Crystal record: Cd8Se4Te3S (R3m)

This crystal was modelled from Hg2SeTe (R3m; itself made from HgTe by substitution) by replacing Hg by Cd, then replacing 25% of the Te by S in an ordered pattern.

The geometry is from PBE (420 eV cutoff) under symmetry constraints. Values from the machine-learned potential PET-OMAD-S follow a separate relaxation.

Computing times, on virtual CPUs of a shared Intel Xeon (Granite Rapids) server
Method | k-points | One run
PBE | 3×3×3 | 4.3 min on 1 CPU
PET-OMAD-S | n/a | under 1 s on 1 CPU
One run is the wall time to compute the 16-atom cell from scratch, at fixed geometry with those k-points, plus any analysis of its bands, orbitals and charges, which differs between methods.

Spin-orbit coupling is left out of the properties listed below, though the crystal holds Te. The formation energy's elemental references include the S8 molecule.

The crystal is trigonal (R3m). Its primitive cell in extended XYZ format, in Å:
16
Lattice="0 -5.1642 7.2975 4.4723 2.5821 7.2975 -4.4723 2.5821 7.2975" pbc="T T T"
Se 0.009 0.005 2.736
Se -0.009 2.587 10.034
Se -2.236 -1.291 10.073
Se 2.236 -1.302 10.034
S 2.236 1.291 6.367
Te -2.236 1.307 6.38
Te -0.014 -0.008 13.678
Te 0.014 -2.59 6.38
Cd 4.329 2.499 7.339
Cd 0.143 2.499 7.339
Cd -2.236 -1.291 7.417
Cd 2.236 -1.126 7.339
Cd 2.236 1.291 3.698
Cd 2.236 -1.309 18.144
Cd 0.016 0.009 10.847
Cd -0.016 2.591 18.144

At 0 K, PET-OMAD-S finds no imaginary vibration at the zone centre. Its PBE energy of mixing from Cd2SeTe and Cd2SeS in the R3m structure is +7 meV/atom.

Property | Method and value
Band gap (eV) | PBE gives 0.24
Formation energy (eV/atom) | PBE gives −0.546, PET-OMAD-S gives −0.482
Volume per atom (Å³) | PBE gives 31.60, PET-OMAD-S gives 29.88
Bulk modulus (GPa) | PET-OMAD-S gives 47

The PBE gap is so narrow that the bands may be crossed or inverted.